Relaxed structures: Ga2AlAs3

In Ga2AlAs3, one Ga atom in 12 (site 3 of 4) was replaced by Mg, Fe or Cd. All runs used one cell of 36 atoms, in which the atoms and the lattice relaxed.

Ga2AlAs3 (P3m1), relaxed in PBE (GPAW):
{"group": "P3m1", "cell": {"a": 4.058, "c": 20.057}, "sites": [["Al", "1b", "1/3", "2/3", 0.3324], ["Al", "1b", "1/3", "2/3", 0.6653], ["As", "1b", "1/3", "2/3", 0.1242], ["As", "1b", "1/3", "2/3", 0.4568], ["As", "1b", "1/3", "2/3", 0.7896], ["As", "1c", "2/3", "1/3", 0.2916], ["As", "1c", "2/3", "1/3", 0.6244], ["As", "1c", "2/3", "1/3", 0.9571], ["Ga", "1b", "1/3", "2/3", 0.9993], ["Ga", "1c", "2/3", "1/3", 0.1665], ["Ga", "1c", "2/3", "1/3", 0.4995], ["Ga", "1c", "2/3", "1/3", 0.8322]]}

Mg substituting for Ga (site 3 of 4) in Ga2AlAs3 (P3m1), 1 in 12, relaxed in PBE (GPAW):
{"group": "P31m", "cell": {"a": 7.035, "c": 20.169}, "sites": [["Al", "1a", 0, 0, 0.3335], ["Al", "1a", 0, 0, 0.668], ["Al", "2b", "1/3", "2/3", 0.3363], ["Al", "2b", "1/3", "2/3", 0.666], ["As", "1a", 0, 0, 0.2094], ["As", "1a", 0, 0, 0.5439], ["As", "1a", 0, 0, 0.8725], ["As", "2b", "1/3", "2/3", 0.2131], ["As", "2b", "1/3", "2/3", 0.5424], ["As", "2b", "1/3", "2/3", 0.8761], ["As", "3c", 0, 0.6558, 0.0452], ["As", "3c", 0, 0.6645, 0.7072], ["As", "3c", 0, 0.6682, 0.3762], ["Ga", "2b", "1/3", "2/3", 0.0011], ["Ga", "3c", 0, 0.6617, 0.1678], ["Ga", "3c", 0, 0.6679, 0.5003], ["Ga", "3c", 0, 0.668, 0.8317], ["Mg", "1a", 0, 0, 0.9999]]}

Fe substituting for Ga (site 3 of 4) in Ga2AlAs3 (P3m1), 1 in 12, spin-polarized, relaxed in PBE (GPAW):
{"group": "P31m", "cell": {"a": 7.011, "c": 20.069}, "sites": [["Al", "1a", 0, 0, 0.3347], ["Al", "1a", 0, 0, 0.6674], ["Al", "2b", "1/3", "2/3", 0.3344], ["Al", "2b", "1/3", "2/3", 0.6676], ["As", "1a", 0, 0, 0.2107], ["As", "1a", 0, 0, 0.5431], ["As", "1a", 0, 0, 0.8794], ["As", "2b", "1/3", "2/3", 0.2099], ["As", "2b", "1/3", "2/3", 0.5433], ["As", "2b", "1/3", "2/3", 0.8763], ["As", "3c", 0, 0.6664, 0.3756], ["As", "3c", 0, 0.6668, 0.7086], ["As", "3c", 0, 0.6787, 0.0423], ["Fe", "1a", 0, 0, 0.9997], ["Ga", "2b", "1/3", "2/3", 0.0013], ["Ga", "3c", 0, 0.6664, 0.5003], ["Ga", "3c", 0, 0.667, 0.167], ["Ga", "3c", 0, 0.6687, 0.8336]]}

Cd substituting for Ga (site 3 of 4) in Ga2AlAs3 (P3m1), 1 in 12, relaxed in PBE (GPAW):
{"group": "P31m", "cell": {"a": 7.037, "c": 20.203}, "sites": [["Al", "1a", 0, 0, 0.3322], ["Al", "1a", 0, 0, 0.6663], ["Al", "2b", "1/3", "2/3", 0.3344], ["Al", "2b", "1/3", "2/3", 0.6631], ["As", "1a", 0, 0, 0.1291], ["As", "1a", 0, 0, 0.456], ["As", "1a", 0, 0, 0.7905], ["As", "2b", "1/3", "2/3", 0.1244], ["As", "2b", "1/3", "2/3", 0.4578], ["As", "2b", "1/3", "2/3", 0.7863], ["As", "3c", 0, 0.3316, 0.6236], ["As", "3c", 0, 0.3357, 0.2931], ["As", "3c", 0, 0.3477, 0.9539], ["Cd", "1a", 0, 0, 0.0005], ["Ga", "2b", "1/3", "2/3", 0.9999], ["Ga", "3c", 0, 0.3319, 0.4996], ["Ga", "3c", 0, 0.3329, 0.1689], ["Ga", "3c", 0, 0.3385, 0.8311]]}
